Relaxed structures: Hf2V2GeSi

One point defect at a time was put into Hf2V2GeSi: V interstitial; H interstitial. The perfect cell has 24 atoms. Its lattice was held, and the atoms relaxed.

Hf2V2GeSi (P4mm), relaxed in PBE:
{"group": "P4mm", "cell": {"a": 3.683, "c": 7.229}, "sites": [["Ge", "1a", 0, 0, 0.2486], ["Hf", "1a", 0, 0, 0.6426], ["Hf", "1b", 0.5, 0.5, 0.3652], ["Si", "1b", 0.5, 0.5, 0.7522], ["V", "2c", 0, 0.5, 0.9957]]}

A neutral V interstitial in Hf2V2GeSi (P4mm), 24-atom cell, relaxed in PBE:
25
Lattice="0 7.3654 0 -7.3654 0 0 3.6827 3.6827 7.2288" pbc="T T T"
V -3.728 1.811 0.035
V -1.92 3.7 0.041
V -0.084 5.532 0.041
V -5.559 7.339 0.036
V -3.592 5.582 0.056
V -1.984 7.191 0.057
V -6.393 2.604 0.212
Si -1.965 1.812 1.831
Si -5.561 5.58 1.833
Si -1.831 5.446 1.895
Si -5.392 1.651 2.043
Hf -3.747 3.67 2.523
Hf -0.054 7.369 2.516
Hf -0.009 3.628 2.606
Hf -3.649 7.263 2.659
Hf 1.801 5.433 4.55
Hf -1.822 9.171 4.549
Hf 1.797 9.178 4.636
Hf -1.9 5.509 4.677
Ge -3.68 3.542 5.312
Ge 0.062 7.294 5.315
Ge -0.064 3.673 5.399
Ge -3.752 7.361 5.426
V 3.058 5.186 7.025
V -1.59 7.893 7.045

A neutral H interstitial in Hf2V2GeSi (P4mm), 24-atom cell, relaxed in PBE:
25
Lattice="0 7.3654 0 -7.3654 0 0 3.6827 3.6827 7.2288" pbc="T T T"
V -3.683 1.841 0.032
V 0 1.841 0.038
V -5.534 3.694 0.03
V -1.831 3.694 0.03
V -3.683 5.524 0.025
V 0 5.524 0.029
V -5.534 7.354 0.03
V -1.831 7.354 0.03
Si -5.5 1.841 1.759
Si -1.865 1.841 1.759
Si -5.52 5.524 1.792
Si -1.845 5.524 1.792
Hf -3.683 3.681 2.588
Hf 0 3.684 2.58
Hf -3.683 7.367 2.588
Hf 0 7.364 2.58
H 0 1.841 3.587
Hf -1.841 5.524 4.586
Hf 1.841 5.524 4.586
Hf -1.84 9.207 4.597
Hf 1.84 9.207 4.597
Ge -3.683 3.687 5.428
Ge -3.683 7.361 5.428
Ge 0 3.707 5.462
Ge 0 7.341 5.462
